Relaxed structures from a DFT study of P on Si's site in Si3N4 (P31c)

They can include metastable forms and reference structures, such as a clean host or a free molecule. Learned potentials proposed many of the starting structures, and made any amorphous part.

A periodic cell (N48PSi35, charge -5), relaxed in HSE06:
84
Lattice="3.8763 -6.7139 5.6197 -7.7525 0 5.6197 -3.8763 -6.7139 -5.6197" pbc="T T T"
N -3.872 -6.685 -4.021
N -2.552 -4.604 -2.655
N -2.652 -8.805 -2.595
N -6.32 -6.7 -2.613
N -5.064 -9.29 -1.317
N -3.864 -6.692 -1.3
N -8.765 -6.422 -1.315
N -1.043 -6.396 -1.281
N -1.113 -2.633 -1.328
N -1.669 -11.019 -1.212
Si -3.579 -8.381 -1.169
Si -5.493 -6.181 -1.152
Si -2.541 -5.569 -1.183
N -5.487 -4.489 -1.236
Si -2.307 -2.861 -0.076
Si -6.216 -9.617 -0.03
Si -7.984 -7.297 -0.026
Si -0.118 -7.19 0.005
Si -1.398 -9.835 0.115
N -2.655 -4.518 0.148
N -6.362 -6.805 0.181
N -2.728 -8.703 0.264
N -4.81 -3.626 1.417
N -1.143 -10.808 1.546
N -5.711 -9.128 1.51
P -3.336 -7.362 1.462
N -8.831 -7.006 1.47
N -0.759 -6.92 1.482
N -1.673 -2.281 1.472
Si 0.342 -11.692 1.608
Si -10.33 -7.825 1.615
Si -3.634 -4.979 1.609
Si -1.618 -0.552 1.613
Si -5.506 -7.286 1.689
N -5.012 -5.698 2.42
N -7.652 -4.565 2.433
N -3.835 -11.174 2.5
N 0.062 -4.391 2.52
Si -0.139 -6.12 2.739
Si -5.966 -4.016 2.677
Si -4.07 -12.856 2.779
Si -5.22 -10.149 2.775
Si -7.974 -6.265 2.816
Si 1.621 -3.776 2.845
Si -8.972 -3.479 2.75
Si -1.334 -3.419 2.769
Si -2.24 -10.533 2.89
N -6.465 -11.355 2.994
N 1.547 -6.578 2.995
N -2.582 -4.567 2.972
N -6.521 -2.192 3.014
N -6.594 -7.168 3.138
N -2.343 -8.988 3.362
Si -5.422 -6.183 4.15
N -5.005 -9.349 4.309
N -0.932 -6.292 4.317
Si -6.403 -12.301 4.433
Si -3.476 -8.437 4.414
N -3.786 -6.755 4.45
Si 2.306 -6.056 4.444
Si -2.528 -5.614 4.354
N -5.608 -4.407 4.378
Si -7.399 -1.725 4.399
N 0.073 -8.832 5.108
N -7.754 -8.921 5.336
N -3.922 -2.264 5.259
Si -1.33 -9.831 5.451
Si -6.169 -9.545 5.582
Si -0.179 -7.2 5.555
Si -5.261 -3.309 5.608
N -6.166 -6.779 5.699
N -6.518 -11.262 5.797
N 1.464 -6.675 5.816
N -2.677 -4.599 5.759
N -6.525 -2.121 5.835
N -2.655 -8.803 5.876
N -5.507 -9.027 7.13
N -0.979 -7.009 7.116
Si -5.458 -7.26 7.187
Si -3.524 -5.019 7.211
N -4.993 -4.065 7.177
Si -2.512 -7.874 7.281
N -3.812 -6.713 7.276
N -3.834 -6.708 10.078

A periodic cell (N48PSi35, charge +1), relaxed in DD-RSH-CAM:
84
Lattice="3.8763 -6.7139 5.6197 -7.7525 0 5.6197 -3.8763 -6.7139 -5.6197" pbc="T T T"
N -3.874 -6.714 -3.973
N -2.682 -8.852 -2.583
N -6.326 -6.666 -2.604
N -2.616 -4.604 -2.604
N -1.71 -11.106 -1.261
N -5.028 -9.338 -1.261
N -8.776 -6.405 -1.271
N -1.03 -6.417 -1.28
N -5.569 -4.38 -1.286
N -1.159 -2.616 -1.275
Si -3.579 -8.395 -1.174
N -3.878 -6.7 -1.156
Si -5.511 -6.121 -1.175
Si -2.554 -5.584 -1.18
Si -1.328 -9.998 0.011
Si -6.188 -9.604 0.007
Si -7.972 -7.266 0.006
Si -0.231 -7.277 -0.018
Si -5.216 -3.275 0.005
Si -2.296 -2.883 0.006
N -6.313 -6.749 0.211
N -2.665 -4.577 0.209
N -2.614 -8.774 0.26
N -1.155 -10.81 1.534
N -5.557 -9.036 1.535
N -1.097 -7.053 1.542
N -8.775 -7.019 1.538
N -5.034 -4.13 1.528
N -1.683 -2.315 1.542
Si 0.324 -11.731 1.637
Si -10.308 -7.834 1.641
P -2.56 -7.839 1.626
Si -5.509 -7.315 1.639
N -3.812 -6.766 1.638
Si -3.538 -5.005 1.634
Si -1.628 -0.579 1.64
N -3.875 -11.18 2.51
N -7.748 -4.477 2.513
N -0.009 -4.486 2.51
Si -4.102 -12.87 2.815
Si -2.304 -10.555 2.794
Si -5.233 -10.164 2.812
Si -7.97 -6.157 2.806
Si -0.239 -6.159 2.84
Si -6.179 -3.831 2.815
Si 1.562 -3.829 2.817
Si -9.092 -3.438 2.814
Si -1.344 -3.438 2.818
N -2.689 -8.814 2.943
N -6.501 -11.325 3.019
N -6.313 -6.675 3.013
N 1.405 -6.687 3.018
N -2.614 -4.615 3.02
N -6.556 -2.143 3.007
N -5.03 -9.328 4.334
N -5.563 -4.395 4.35
Si -6.437 -12.311 4.447
Si -3.573 -8.395 4.444
N -3.887 -6.706 4.442
N -1.043 -6.426 4.352
Si -7.437 -1.701 4.444
Si -5.517 -6.124 4.456
Si 2.237 -6.139 4.451
Si -2.565 -5.589 4.458
N -7.753 -8.954 5.325
N 0.005 -8.957 5.335
N -3.874 -2.236 5.328
Si -6.173 -9.604 5.622
Si -0.224 -7.274 5.634
Si -5.225 -3.268 5.629
N -6.562 -11.284 5.823
N -2.61 -8.81 5.804
N 1.423 -6.752 5.831
N -6.353 -6.744 5.837
N -2.688 -4.573 5.832
N -6.497 -2.101 5.831
N -5.561 -9.029 7.15
N -1.032 -7.011 7.157
N -5.045 -4.093 7.161
Si -2.563 -7.832 7.252
Si -5.513 -7.296 7.26
N -3.886 -6.714 7.253
Si -3.573 -5.013 7.261
N -3.882 -6.713 10.065

A periodic cell (N48PSi35, net moment 1 μB), relaxed in DD-RSH-CAM:
84
Lattice="3.8763 -6.7139 5.6197 -7.7525 0 5.6197 -3.8763 -6.7139 -5.6197" pbc="T T T"
N -3.875 -6.717 -3.977
N -2.67 -8.84 -2.556
N -6.331 -6.676 -2.609
N -2.618 -4.607 -2.605
N -8.791 -6.427 -1.283
N -1.025 -6.412 -1.289
N -5.579 -4.398 -1.279
N -1.163 -2.617 -1.273
N -1.718 -11.085 -1.232
N -5.018 -9.337 -1.249
N -3.884 -6.697 -1.178
Si -5.515 -6.134 -1.176
Si -2.559 -5.59 -1.177
Si -3.553 -8.388 -1.107
Si -6.192 -9.623 0
Si -7.989 -7.283 -0.004
Si -0.201 -7.286 -0.041
Si -5.227 -3.273 -0.004
Si -2.304 -2.886 0.008
Si -1.361 -9.945 0.05
N -6.348 -6.759 0.191
N -2.678 -4.573 0.206
N -2.595 -8.706 0.326
N -1.157 -10.815 1.542
N -5.584 -9.045 1.533
N -8.782 -7.022 1.532
N -0.964 -7.041 1.506
N -5.045 -4.093 1.53
N -1.683 -2.315 1.542
Si 0.319 -11.732 1.634
Si -5.528 -7.313 1.612
N -3.907 -6.715 1.559
Si -3.571 -5.002 1.629
Si -1.626 -0.582 1.639
Si -10.312 -7.838 1.658
P -2.509 -7.678 1.828
N -3.891 -11.211 2.498
N -7.754 -4.472 2.507
N 0.005 -4.465 2.516
Si -4.109 -12.891 2.809
Si -2.321 -10.575 2.796
Si -5.23 -10.166 2.807
Si -7.975 -6.155 2.8
Si -0.205 -6.148 2.816
Si -6.186 -3.825 2.814
Si 1.571 -3.813 2.839
Si -9.1 -3.438 2.815
Si -1.339 -3.433 2.826
N -6.502 -11.331 3.012
N -2.714 -8.891 2.987
N -6.327 -6.679 3
N 1.442 -6.655 3.012
N -2.621 -4.6 3.008
N -6.562 -2.139 3.019
N -5.037 -9.351 4.342
N -0.999 -6.403 4.349
N -5.568 -4.402 4.343
Si -6.438 -12.311 4.443
Si -3.573 -8.426 4.443
N -3.882 -6.73 4.424
Si -5.502 -6.137 4.429
Si -2.553 -5.624 4.408
Si 2.245 -6.116 4.459
Si -7.443 -1.697 4.452
N -7.746 -8.966 5.304
N 0.001 -8.956 5.323
N -3.884 -2.252 5.317
Si -6.181 -9.614 5.622
Si -0.216 -7.271 5.624
Si -5.231 -3.282 5.631
N -6.547 -11.297 5.828
N -2.624 -8.822 5.819
N -6.315 -6.761 5.806
N 1.43 -6.758 5.829
N -2.694 -4.596 5.806
N -6.502 -2.108 5.84
N -5.569 -9.029 7.153
Si -5.505 -7.292 7.249
N -1.028 -7.032 7.15
N -3.876 -6.721 7.248
Si -3.566 -5.021 7.246
N -5.041 -4.094 7.169
Si -2.562 -7.84 7.251
N -3.882 -6.708 10.071

A periodic cell (N48PSi35, charge -1), relaxed in DD-RSH-CAM:
84
Lattice="3.8763 -6.7139 5.6197 -7.7525 0 5.6197 -3.8763 -6.7139 -5.6197" pbc="T T T"
N -3.859 -6.715 -3.979
N -2.684 -8.847 -2.629
N -6.319 -6.669 -2.603
N -2.625 -4.608 -2.605
N -1.647 -11.131 -1.294
N -5.038 -9.315 -1.289
N -8.758 -6.404 -1.269
N -1.048 -6.418 -1.257
N -5.579 -4.362 -1.301
N -1.161 -2.617 -1.283
N -3.887 -6.705 -1.176
Si -5.5 -6.113 -1.178
Si -2.579 -5.598 -1.172
Si -3.525 -8.427 -1.133
Si -1.416 -9.96 -0.003
Si -6.178 -9.663 -0.035
Si -7.956 -7.277 0.006
Si -0.329 -7.342 0.039
Si -5.232 -3.247 -0.017
Si -2.306 -2.863 -0.002
N -2.602 -8.826 0.165
N -6.315 -6.736 0.21
N -2.704 -4.545 0.187
N -1.163 -10.806 1.527
N -5.585 -9.05 1.519
N -8.771 -7.023 1.531
N -5.07 -4.074 1.511
N -1.667 -2.311 1.526
Si 0.304 -11.727 1.634
Si -10.302 -7.842 1.627
Si -5.491 -7.317 1.628
N -1.029 -7.016 1.631
N -3.872 -6.668 1.648
Si -3.591 -4.941 1.621
Si -1.602 -0.583 1.652
P -2.487 -7.283 2.413
N -3.87 -11.175 2.503
N -7.762 -4.491 2.519
N 0.024 -4.455 2.501
Si -4.085 -12.859 2.821
Si -2.314 -10.485 2.766
Si -5.236 -10.168 2.791
Si -7.983 -6.18 2.828
Si -6.197 -3.838 2.812
Si 1.598 -3.807 2.815
Si -9.103 -3.451 2.813
Si -1.335 -3.426 2.819
Si -0.138 -6.115 2.867
N -6.485 -11.356 2.984
N -6.338 -6.701 3.016
N 1.47 -6.69 3.025
N -2.654 -4.528 2.994
N -6.557 -2.153 3.02
N -2.736 -8.803 3.061
Si -2.546 -5.739 4.274
N -5.589 -4.412 4.342
Si -6.422 -12.313 4.436
N -5.07 -9.386 4.352
N -0.875 -6.292 4.432
Si 2.287 -6.132 4.449
Si -7.43 -1.712 4.449
Si -3.646 -8.447 4.529
N -3.973 -6.757 4.542
Si -5.571 -6.151 4.481
N -7.759 -8.988 5.336
N -0.002 -8.921 5.331
N -3.865 -2.244 5.309
Si -6.209 -9.628 5.633
Si -5.205 -3.285 5.613
Si -0.173 -7.227 5.661
N -2.704 -4.635 5.741
N -6.553 -11.31 5.829
N 1.481 -6.755 5.841
N -6.48 -2.113 5.815
N -2.634 -8.819 5.853
N -6.413 -6.765 5.856
N -5.561 -9.043 7.149
N -5.026 -4.105 7.141
Si -5.512 -7.303 7.242
N -1.011 -7.022 7.179
Si -3.548 -5.035 7.196
Si -2.55 -7.832 7.273
N -3.878 -6.733 7.267
N -3.847 -6.729 10.072

A periodic cell (N48PSi35, charge -2, net moment 1 μB), relaxed in DD-RSH-CAM:
84
Lattice="3.8763 -6.7139 5.6197 -7.7525 0 5.6197 -3.8763 -6.7139 -5.6197" pbc="T T T"
N -3.864 -6.717 -3.976
N -2.677 -8.847 -2.629
N -6.322 -6.668 -2.6
N -2.618 -4.622 -2.596
N -1.596 -11.131 -1.298
N -5.07 -9.3 -1.309
N -8.778 -6.412 -1.28
N -5.56 -4.393 -1.271
N -1.167 -2.615 -1.274
N -3.888 -6.726 -1.169
N -1.051 -6.413 -1.237
Si -5.502 -6.135 -1.158
Si -3.54 -8.45 -1.138
Si -2.589 -5.607 -1.148
Si -1.408 -9.969 0.008
Si -6.188 -9.663 -0.04
Si -7.988 -7.287 -0.004
Si -0.25 -7.309 0.046
Si -5.242 -3.228 -0.019
Si -2.322 -2.867 -0.001
N -2.662 -8.94 0.134
N -6.372 -6.742 0.194
N -2.73 -4.539 0.192
N -1.155 -10.817 1.544
N -5.606 -9.04 1.517
N -8.794 -7.018 1.527
N -5.076 -3.974 1.531
N -1.673 -2.306 1.518
Si 0.307 -11.73 1.641
Si -10.313 -7.848 1.631
Si -5.552 -7.285 1.626
N -0.845 -6.997 1.623
Si -3.647 -4.92 1.629
N -4.059 -6.539 1.673
Si -1.608 -0.579 1.654
P -2.45 -7.363 2.269
N -3.87 -11.178 2.517
N -7.771 -4.487 2.529
N 0.04 -4.435 2.535
Si -4.087 -12.857 2.821
Si -2.305 -10.504 2.806
Si -5.233 -10.154 2.789
Si -8.013 -6.177 2.84
Si -6.209 -3.816 2.814
Si 1.618 -3.804 2.825
Si -9.11 -3.447 2.821
Si -1.344 -3.427 2.812
Si -0.09 -6.111 2.857
N -6.482 -11.349 2.977
N -6.397 -6.726 3.036
N 1.52 -6.669 3.034
N -2.656 -4.522 2.976
N -6.569 -2.138 3.036
N -2.672 -8.869 3.167
Si -2.537 -5.778 4.196
N -5.588 -4.419 4.327
Si -6.425 -12.302 4.431
N -5.075 -9.381 4.356
N -0.87 -6.3 4.406
Si -5.539 -6.164 4.442
Si -3.625 -8.463 4.527
N -3.949 -6.772 4.515
Si 2.31 -6.123 4.457
Si -7.436 -1.709 4.46
N -7.761 -8.975 5.342
N -0.006 -8.908 5.317
N -3.886 -2.254 5.307
Si -6.212 -9.618 5.633
Si -0.174 -7.219 5.647
Si -5.214 -3.3 5.608
N -2.701 -4.637 5.719
N -6.551 -11.306 5.832
N -6.338 -6.775 5.828
N 1.481 -6.748 5.839
N -6.486 -2.122 5.821
N -2.647 -8.816 5.88
N -5.02 -4.11 7.136
N -5.564 -9.04 7.158
Si -5.49 -7.297 7.245
N -1.003 -7.021 7.174
Si -3.531 -5.033 7.178
Si -2.543 -7.829 7.282
N -3.859 -6.727 7.269
N -3.836 -6.729 10.091

A periodic cell (N48PSi35, charge -3), relaxed in DD-RSH-CAM:
84
Lattice="3.8763 -6.7139 5.6197 -7.7525 0 5.6197 -3.8763 -6.7139 -5.6197" pbc="T T T"
N -3.852 -6.734 -3.99
N -2.668 -8.889 -2.648
N -6.318 -6.746 -2.605
N -2.601 -4.64 -2.619
N -1.615 -11.152 -1.317
N -5.053 -9.317 -1.314
N -8.767 -6.416 -1.275
N -1.046 -6.426 -1.27
N -1.177 -2.6 -1.296
Si -3.502 -8.503 -1.151
N -3.825 -6.809 -1.194
Si -5.448 -6.283 -1.159
Si -2.587 -5.614 -1.164
N -5.399 -4.621 -1.244
Si -1.401 -10.009 0.022
Si -6.181 -9.672 -0.048
Si -7.979 -7.307 -0.003
Si -0.334 -7.331 0.049
Si -2.341 -2.85 -0.027
N -2.63 -8.951 0.136
N -6.345 -6.824 0.197
N -2.685 -4.523 0.159
N -5.11 -3.917 1.448
N -1.14 -10.869 1.541
N -5.562 -9.059 1.506
N -8.783 -7.03 1.524
N -1.645 -2.308 1.484
Si 0.33 -11.749 1.622
Si -10.304 -7.865 1.632
Si -5.497 -7.306 1.624
N -1.078 -6.952 1.567
N -4.004 -6.46 1.552
Si -3.672 -4.803 1.563
Si -1.605 -0.59 1.627
P -2.689 -7.295 2.283
N -7.761 -4.478 2.52
N 0.003 -4.463 2.515
N -3.805 -11.17 2.565
Si -4.06 -12.86 2.829
Si -5.187 -10.159 2.794
Si -7.993 -6.172 2.821
Si -0.203 -6.145 2.823
Si -6.186 -3.787 2.76
Si 1.59 -3.847 2.801
Si -9.107 -3.449 2.806
Si -1.36 -3.421 2.792
Si -2.185 -10.623 2.927
N -6.456 -11.348 2.965
N -6.369 -6.726 3.011
N 1.436 -6.691 3.01
N -2.717 -4.445 2.964
N -6.549 -2.119 3.086
N -2.221 -9.196 3.804
Si -2.589 -5.757 4.156
N -5.051 -9.359 4.335
N -5.606 -4.422 4.307
Si -6.424 -12.308 4.42
N -0.922 -6.296 4.399
Si 2.268 -6.144 4.43
Si -3.554 -8.464 4.543
N -3.981 -6.765 4.53
Si -5.571 -6.169 4.452
Si -7.446 -1.71 4.473
N -0.011 -8.886 5.34
N -3.887 -2.271 5.308
Si -1.5 -9.849 5.365
N -7.765 -8.993 5.353
Si -6.195 -9.611 5.613
Si -0.206 -7.212 5.645
Si -5.224 -3.312 5.588
N -2.714 -4.638 5.712
N -6.534 -11.307 5.812
N -6.404 -6.771 5.84
N 1.462 -6.737 5.833
N -6.488 -2.128 5.825
N -2.762 -8.794 6.027
N -5.033 -4.12 7.121
N -5.581 -9.039 7.151
Si -5.519 -7.296 7.238
N -1.02 -6.981 7.185
Si -3.536 -5.026 7.177
Si -2.562 -7.8 7.339
N -3.897 -6.699 7.311
N -3.857 -6.726 10.084

A periodic cell (N48PSi35, charge -4, net moment 1 μB), relaxed in DD-RSH-CAM:
84
Lattice="3.8763 -6.7139 5.6197 -7.7525 0 5.6197 -3.8763 -6.7139 -5.6197" pbc="T T T"
N -3.856 -6.711 -3.977
N -2.727 -8.897 -2.654
N -6.291 -6.679 -2.586
N -2.573 -4.623 -2.605
N -1.601 -11.135 -1.325
N -5.071 -9.309 -1.295
N -8.771 -6.417 -1.284
N -1.164 -2.583 -1.272
N -0.944 -6.444 -1.167
N -5.52 -4.425 -1.25
Si -3.54 -8.502 -1.136
N -3.859 -6.798 -1.108
Si -5.444 -6.144 -1.141
Si -2.456 -6.006 -0.429
Si -1.346 -9.992 0
Si -6.177 -9.592 -0.002
Si -7.997 -7.264 0.018
Si -5.241 -3.201 -0.047
Si -2.334 -2.844 -0.022
N -2.643 -9.014 0.109
N -6.381 -6.747 0.187
N -2.763 -4.456 0.27
N -1.112 -10.842 1.522
N -5.577 -9 1.532
N -0.48 -7.339 1.547
N -1.68 -2.274 1.51
Si -5.563 -7.24 1.637
N -8.795 -7.013 1.559
P -2.246 -6.954 1.6
N -5.068 -3.869 1.552
Si -1.601 -0.548 1.641
Si 0.38 -11.712 1.694
Si -10.322 -7.841 1.651
N -4.14 -6.424 1.673
Si -3.658 -4.839 1.729
N -3.828 -11.187 2.516
N -0.04 -4.492 2.507
N -7.75 -4.443 2.555
Si -4.051 -12.851 2.829
Si -2.244 -10.474 2.818
Si -5.15 -10.118 2.803
Si -0.218 -6.217 2.773
Si 1.554 -3.865 2.81
Si -6.205 -3.761 2.815
Si -9.156 -3.463 2.832
Si -1.373 -3.403 2.808
Si -8.053 -6.112 2.879
N -6.445 -11.31 3.002
N -6.412 -6.688 3.034
N 1.504 -6.626 3.017
N -6.556 -2.089 3.05
N -2.746 -4.377 3.123
N -2.578 -8.912 3.166
N -4.996 -9.33 4.346
N -5.559 -4.386 4.32
Si -6.411 -12.29 4.438
Si -3.497 -8.41 4.409
N -3.821 -6.69 4.408
N -0.96 -6.32 4.372
Si -5.444 -6.137 4.366
Si 2.293 -6.115 4.436
Si -2.53 -5.562 4.377
Si -7.444 -1.683 4.459
N -7.669 -9.063 5.203
N -0.006 -8.871 5.294
N -3.889 -2.235 5.349
Si -6.119 -9.646 5.616
Si -7.769 -7.403 5.575
Si -0.199 -7.201 5.627
Si -5.221 -3.283 5.616
N -6.161 -6.802 5.744
N -6.486 -11.326 5.833
N 1.46 -6.718 5.828
N -2.667 -4.568 5.822
N -6.485 -2.102 5.821
N -2.633 -8.764 5.864
N -5.517 -9.029 7.147
N -5.039 -4.109 7.138
Si -5.479 -7.295 7.249
N -0.989 -7 7.177
Si -2.534 -7.807 7.273
N -3.84 -6.689 7.281
Si -3.534 -4.997 7.252
N -3.839 -6.704 10.091

A periodic cell (N48PSi35, charge -5), relaxed in DD-RSH-CAM:
84
Lattice="3.8763 -6.7139 5.6197 -7.7525 0 5.6197 -3.8763 -6.7139 -5.6197" pbc="T T T"
N -3.872 -6.686 -4.026
N -2.547 -4.61 -2.657
N -2.662 -8.806 -2.608
N -6.316 -6.688 -2.618
N -5.067 -9.289 -1.314
N -3.867 -6.693 -1.305
N -8.766 -6.424 -1.309
N -1.046 -6.394 -1.278
N -1.113 -2.633 -1.327
N -1.666 -11.018 -1.214
Si -3.581 -8.379 -1.179
Si -5.492 -6.18 -1.152
Si -2.546 -5.569 -1.181
N -5.488 -4.49 -1.237
Si -2.306 -2.856 -0.072
Si -6.215 -9.62 -0.024
Si -7.984 -7.3 -0.022
Si -0.111 -7.188 0.004
Si -1.4 -9.834 0.117
N -2.67 -4.508 0.142
N -2.727 -8.698 0.246
N -6.362 -6.812 0.178
P -3.342 -7.369 1.449
N -4.822 -3.632 1.411
N -1.145 -10.807 1.549
N -5.711 -9.137 1.516
N -8.83 -7.008 1.472
N -0.735 -6.901 1.478
N -1.672 -2.283 1.479
Si 0.341 -11.694 1.609
Si -10.329 -7.824 1.606
Si -3.641 -4.971 1.61
Si -1.618 -0.552 1.61
Si -5.51 -7.286 1.689
N -5.005 -5.705 2.42
N -3.836 -11.182 2.515
N -7.652 -4.566 2.45
N 0.065 -4.388 2.537
Si -0.131 -6.112 2.742
Si -5.967 -4.02 2.674
Si -4.072 -12.86 2.784
Si -5.215 -10.153 2.783
Si -7.981 -6.262 2.821
Si 1.622 -3.773 2.846
Si -8.973 -3.478 2.752
Si -1.333 -3.422 2.777
Si -2.245 -10.535 2.895
N -6.458 -11.36 2.99
N 1.553 -6.567 2.993
N -2.578 -4.573 2.966
N -6.531 -2.194 3.007
N -6.595 -7.152 3.132
N -2.362 -8.998 3.367
Si -5.413 -6.185 4.145
N -5.012 -9.349 4.316
N -0.927 -6.297 4.317
Si -6.403 -12.301 4.43
Si -3.48 -8.439 4.419
N -3.778 -6.755 4.444
Si 2.311 -6.056 4.442
Si -2.521 -5.614 4.352
N -5.595 -4.406 4.369
Si -7.399 -1.724 4.394
N 0.069 -8.835 5.127
N -3.919 -2.265 5.274
N -7.757 -8.919 5.351
Si -1.334 -9.831 5.453
Si -6.174 -9.544 5.588
Si -0.178 -7.202 5.559
Si -5.256 -3.31 5.604
N -6.159 -6.788 5.69
N -6.53 -11.26 5.794
N 1.467 -6.683 5.81
N -2.686 -4.6 5.758
N -6.515 -2.116 5.824
N -2.646 -8.791 5.872
N -5.509 -9.025 7.133
N -0.977 -7.011 7.12
Si -5.458 -7.257 7.184
Si -3.527 -5.021 7.212
N -4.995 -4.066 7.174
Si -2.512 -7.872 7.28
N -3.813 -6.713 7.271
N -3.832 -6.708 10.076
